Relaxed structures: Ti2TaSi6

One point defect at a time was put into Ti2TaSi6: Si vacancy (10-fold site); Ta-on-Ti antisite. The perfect cell has 36 atoms. Its lattice was held, and the atoms relaxed.

A neutral Si vacancy (10-fold site) in Ti2TaSi6 (C222), 36-atom cell, relaxed in r2SCAN:
35
Lattice="-4.737 0 6.5612 4.737 0 6.5612 4.737 8.1745 0" pbc="T T T"
Si 1.253 0.626 2.162
Si 1.13 3.424 2.204
Si 3.632 4.756 2.199
Si 3.497 7.501 2.199
Si 3.491 0.66 4.342
Si -1.253 0.626 4.4
Ti 1.181 2.027 4.369
Si -1.13 3.424 4.358
Si 3.619 3.416 4.354
Si 1.134 4.758 4.377
Si 5.842 4.756 4.362
Ti 3.519 6.144 4.395
Si 5.977 7.501 4.363
Ta 4.707 0.018 6.549
Si 0.087 5.48 6.532
Ta 0.03 0.018 6.574
Si 2.369 1.305 6.561
Si -2.369 1.356 6.561
Si -0.004 2.764 6.552
Si 4.741 2.764 6.571
Ta 2.369 4.025 6.561
Ta 7.106 4.101 6.561
Si 4.65 5.48 6.591
Si 7.106 6.834 6.561
Ti -1.178 2.044 8.721
Si 3.603 4.758 8.746
Ti 1.218 6.144 8.727
Ti 5.941 6.116 8.738
Si 1.246 0.66 8.78
Ti 3.556 2.027 8.754
Si 1.118 3.416 8.769
Si 3.571 7.523 8.81
Ti 3.533 6.116 10.945
Si 5.903 7.523 10.874
Ti 1.178 2.044 10.963

A neutral Si vacancy (10-fold site) in Ti2TaSi6 (C222), 36-atom cell, relaxed in PBEsol:
35
Lattice="-4.7187 0 6.5456 4.7187 0 6.5456 4.7187 8.1425 0" pbc="T T T"
Si 1.234 0.636 2.166
Si 1.135 3.403 2.2
Si 3.61 4.745 2.196
Si 3.491 7.467 2.198
Si 3.487 0.662 4.329
Si -1.135 3.403 4.345
Si 3.594 3.399 4.342
Si 5.827 4.745 4.35
Si 5.946 7.467 4.348
Si -1.234 0.636 4.379
Ti 1.178 2.02 4.36
Si 1.137 4.742 4.361
Ti 3.506 6.122 4.39
Ta 4.693 0.015 6.536
Si -2.359 1.339 6.546
Si 2.359 1.308 6.546
Si -0.003 2.748 6.536
Ta 2.359 4.019 6.546
Ta 7.078 4.084 6.546
Si 0.082 5.462 6.515
Si 7.078 6.802 6.546
Ta 0.026 0.015 6.556
Si 4.722 2.748 6.555
Si 4.636 5.462 6.576
Ti -1.174 2.036 8.701
Ti 3.541 2.02 8.731
Si 1.125 3.399 8.749
Si 3.582 4.742 8.73
Ti 1.213 6.122 8.701
Ti 5.919 6.094 8.719
Si 1.231 0.662 8.762
Si 3.553 7.482 8.777
Ti 1.174 2.036 10.936
Ti 3.519 6.094 10.917
Si 5.884 7.482 10.86

A neutral Ta-on-Ti antisite in Ti2TaSi6 (C222), 36-atom cell, relaxed in r2SCAN:
36
Lattice="-4.737 0 6.5612 4.737 0 6.5612 4.737 8.1745 0" pbc="T T T"
Si 1.26 0.632 2.189
Si 1.109 3.455 2.189
Si 3.616 4.754 2.204
Si 3.49 7.508 2.204
Si -1.252 0.657 4.356
Si 3.517 0.652 4.354
Ta 1.184 2.044 4.379
Si -1.149 3.435 4.354
Si 3.62 3.43 4.356
Si 1.125 4.774 4.357
Si 5.861 4.751 4.356
Ti 3.553 6.131 4.385
Si 1.245 7.511 4.356
Si 5.98 7.488 4.357
Ta 0.002 0 6.558
Si -2.369 1.339 6.562
Si 2.384 1.317 6.579
Si 4.737 2.748 6.562
Si -0.015 2.77 6.579
Ta 2.366 4.087 6.558
Ta 7.102 4.092 6.562
Si -0.001 5.422 6.56
Si 4.735 5.424 6.562
Si 2.371 6.837 6.562
Si 7.107 6.84 6.56
Ta 0.003 8.17 6.562
Ti -1.19 2.043 8.746
Ti 3.558 2.044 8.746
Ti 1.187 6.124 8.737
Ti 5.919 6.138 8.737
Si 1.246 0.662 8.766
Si 1.123 3.425 8.766
Si 3.615 4.752 8.766
Si 3.49 7.51 8.766
Ti 1.184 2.044 10.943
Ti 3.553 6.131 10.945

A neutral Ta-on-Ti antisite in Ti2TaSi6 (C222), 36-atom cell, relaxed in PBEsol:
36
Lattice="-4.7187 0 6.5456 4.7187 0 6.5456 4.7187 8.1425 0" pbc="T T T"
Si 1.246 0.635 2.184
Si 1.113 3.436 2.184
Si 3.593 4.741 2.201
Si 3.485 7.473 2.201
Si -1.241 0.659 4.344
Si 3.601 3.412 4.344
Si 5.846 4.738 4.344
Si 1.129 4.761 4.344
Si 1.232 7.476 4.344
Si 5.949 7.452 4.344
Ta 1.18 2.036 4.369
Ti 3.539 6.107 4.374
Ta 0.002 0.001 6.543
Si -2.36 1.339 6.546
Si 4.719 2.732 6.546
Ta 2.358 4.07 6.543
Ta 7.075 4.076 6.546
Si -0.001 5.405 6.544
Si 4.716 5.408 6.546
Si 2.362 6.806 6.546
Si 7.079 6.808 6.544
Ta 0.003 8.138 6.546
Si 2.375 1.317 6.566
Si -0.016 2.754 6.566
Si 1.232 0.665 8.748
Ti -1.185 2.035 8.725
Ti 3.545 2.036 8.725
Si 1.128 3.406 8.748
Si 3.593 4.739 8.746
Ti 1.182 6.1 8.716
Ti 5.896 6.114 8.716
Si 3.485 7.475 8.746
Si -1.207 0.654 10.888
Ti 1.18 2.036 10.917
Si 3.566 3.417 10.888
Ti 3.539 6.107 10.919
